Crystal record: VRh2As12 (C2/c)

The starting structure is that of NbMn2P12 (C2/c), with Nb replaced by V, P replaced by As, and Mn replaced by Rh.

Method
VASP relaxed the atoms and the lattice in PBE, with PBE PAW potentials (V_pv, As, Rh_pv), a 520 eV cutoff, Gaussian smearing of 0.1 eV and 5×5×3 k-points along the computed cell's own vectors. The spins are collinear and spin–orbit coupling is left out, so no moment has an orbital part. An atom's moment is the part within a sphere round it, so the atoms' moments needn't add up to the cell's.

Computing times, on virtual CPUs of a shared server
Method | k-points | Work | Runs | Total CPU time
PBE (VASP) | 5×5×3 | 1 cell of 30 atoms, relaxed | 3 | 11 h
A total includes any relaxation, mostly from another method's geometry, and further runs for band edges, spin states, other properties or references, whose cells and meshes can differ.

The PBE formation energy is against the pure elements, each relaxed by the same method, and has no fitted corrections. In a test on known compounds, such values lay typically 0.05 eV per atom from measured enthalpies, and over 0.18 in one case of ten. It doesn't show whether the crystal is stable against other compounds.

Structure
The crystal is monoclinic (C2/c). Its 30-atom cell in fractional coordinates:
a, b, c = 9.529, 9.529, 11.475 Å; α, β, γ = 115.01°, 115.01°, 37.74°
V 0.6996 0.3004 0.75
V 0.3004 0.6996 0.25
As 0.9617 0.5877 0.9204
As 0.4123 0.0383 0.5796
As 0.0383 0.4123 0.0796
As 0.5877 0.9617 0.4204
As 0.3154 0.5628 0.8244
As 0.4372 0.6846 0.6756
As 0.32 0.963 0.2406
As 0.037 0.68 0.2594
As 0.68 0.037 0.7594
As 0.963 0.32 0.7406
As 0.9457 0.002 0.0863
As 0.998 0.0543 0.4137
As 0.0543 0.998 0.9137
As 0.002 0.9457 0.5863
As 0.449 0.3423 0.5084
As 0.6577 0.551 0.9916
As 0.551 0.6577 0.4916
As 0.3423 0.449 0.0084
As 0.6252 0.0007 0.1524
As 0.9993 0.3748 0.3476
As 0.3748 0.9993 0.8476
As 0.0007 0.6252 0.6524
As 0.5628 0.3154 0.3244
As 0.6846 0.4372 0.1756
Rh 0.9818 0.3482 0.5427
Rh 0.6518 0.0182 0.9573
Rh 0.0182 0.6518 0.4573
Rh 0.3482 0.9818 0.0427

Spin moments in μB, in the same order of atoms:
PBE: 0.00 0.00 0.00 0.00 0.00 0.00 0.00 0.00 0.00 0.00 0.00 0.00 0.00 0.00 0.00 0.00 0.00 0.00 0.00 0.00 0.00 0.00 0.00 0.00 0.00 0.00 0.00 0.00 0.00 0.00

Results
Net spin moment of the 30-atom cell: PBE gives 0.00 μB
Formation energy: PBE gives −0.215 eV/atom
Volume: PBE gives 19.02 Å³ per atom

In PBE the state given has no atom with a moment of 0.1 μB or more, and no gap or one of under 0.1 eV. Its spins started with sizes of 2.5 μB on V. The crystal was first relaxed from a start with parallel spins, and one other pattern of signs was then tried at that geometry. That ended with much the same moments as the first. An order that wasn't tried may lie lower. The relaxation kept the symmetry of the atoms and their starting spins. Any distortions of under 0.02 Å were then averaged out.